Relaxed structures: CrPt6Au

In CrPt6Au, one Pt atom in 24 (next to 4 Au and 8 Pt) was replaced by Zn or Ga. All runs used one cell of 32 atoms, in which the atoms and the lattice relaxed.

Zn substituting for Pt (next to 4 Au and 8 Pt) in CrPt6Au (P4/mmm), 1 in 24, spin-polarized, relaxed in r2SCAN:
{"group": "I4/mmm", "cell": {"a": 7.844, "c": 15.841}, "sites": [["Au", "8h", 0.2443, 0.2443, 0], ["Cr", "8f", 0.25, 0.25, 0.25], ["Pt", "2b", 0, 0, 0.5], ["Pt", "4c", 0, 0.5, 0], ["Pt", "4d", 0, 0.5, 0.25], ["Pt", "4e", 0, 0, 0.2514], ["Pt", "16n", 0, 0.2487, 0.1313], ["Pt", "16n", 0, 0.2504, 0.3707], ["Zn", "2a", 0, 0, 0]]}

Zn substituting for Pt (next to 4 Au and 8 Pt) in CrPt6Au (P4/mmm), 1 in 24, spin-polarized, relaxed in PBEsol:
{"group": "I4/mmm", "cell": {"a": 7.783, "c": 15.694}, "sites": [["Au", "8h", 0.2449, 0.2449, 0], ["Cr", "8f", 0.25, 0.25, 0.25], ["Pt", "2b", 0, 0, 0.5], ["Pt", "4c", 0, 0.5, 0], ["Pt", "4d", 0, 0.5, 0.25], ["Pt", "4e", 0, 0, 0.2507], ["Pt", "16n", 0, 0.2494, 0.1317], ["Pt", "16n", 0, 0.2502, 0.3696], ["Zn", "2a", 0, 0, 0]]}

Zn substituting for Pt (next to 4 Au and 8 Pt) in CrPt6Au (P4/mmm), 1 in 24, spin-polarized, relaxed in r2SCAN+rVV10:
{"group": "I4/mmm", "cell": {"a": 7.813, "c": 15.77}, "sites": [["Au", "8h", 0.2444, 0.2444, 0], ["Cr", "8f", 0.25, 0.25, 0.25], ["Pt", "2b", 0, 0, 0.5], ["Pt", "4c", 0, 0.5, 0], ["Pt", "4d", 0, 0.5, 0.25], ["Pt", "4e", 0, 0, 0.2513], ["Pt", "16n", 0, 0.2487, 0.1311], ["Pt", "16n", 0, 0.2504, 0.3707], ["Zn", "2a", 0, 0, 0]]}

Ga substituting for Pt (next to 4 Au and 8 Pt) in CrPt6Au (P4/mmm), 1 in 24, spin-polarized, relaxed in r2SCAN:
{"group": "I4/mmm", "cell": {"a": 7.856, "c": 15.817}, "sites": [["Au", "8h", 0.2463, 0.2463, 0], ["Cr", "8f", 0.25, 0.25, 0.25], ["Ga", "2a", 0, 0, 0], ["Pt", "2b", 0, 0, 0.5], ["Pt", "4c", 0, 0.5, 0], ["Pt", "4d", 0, 0.5, 0.25], ["Pt", "4e", 0, 0, 0.2507], ["Pt", "16n", 0, 0.2488, 0.1306], ["Pt", "16n", 0, 0.2502, 0.3701]]}

Ga substituting for Pt (next to 4 Au and 8 Pt) in CrPt6Au (P4/mmm), 1 in 24, spin-polarized, relaxed in PBEsol:
{"group": "I4/mmm", "cell": {"a": 7.795, "c": 15.671}, "sites": [["Au", "8h", 0.2465, 0.2465, 0], ["Cr", "8f", 0.25, 0.25, 0.25], ["Ga", "2a", 0, 0, 0], ["Pt", "2b", 0, 0, 0.5], ["Pt", "4c", 0, 0.5, 0], ["Pt", "4d", 0, 0.5, 0.25], ["Pt", "4e", 0, 0, 0.2504], ["Pt", "16n", 0, 0.2494, 0.1312], ["Pt", "16n", 0, 0.25, 0.3693]]}

Ga substituting for Pt (next to 4 Au and 8 Pt) in CrPt6Au (P4/mmm), 1 in 24, spin-polarized, relaxed in r2SCAN+rVV10:
{"group": "I4/mmm", "cell": {"a": 7.825, "c": 15.746}, "sites": [["Au", "8h", 0.2463, 0.2463, 0], ["Cr", "8f", 0.25, 0.25, 0.25], ["Ga", "2a", 0, 0, 0], ["Pt", "2b", 0, 0, 0.5], ["Pt", "4c", 0, 0.5, 0], ["Pt", "4d", 0, 0.5, 0.25], ["Pt", "4e", 0, 0, 0.2507], ["Pt", "16n", 0, 0.2488, 0.1304], ["Pt", "16n", 0, 0.2502, 0.3702]]}
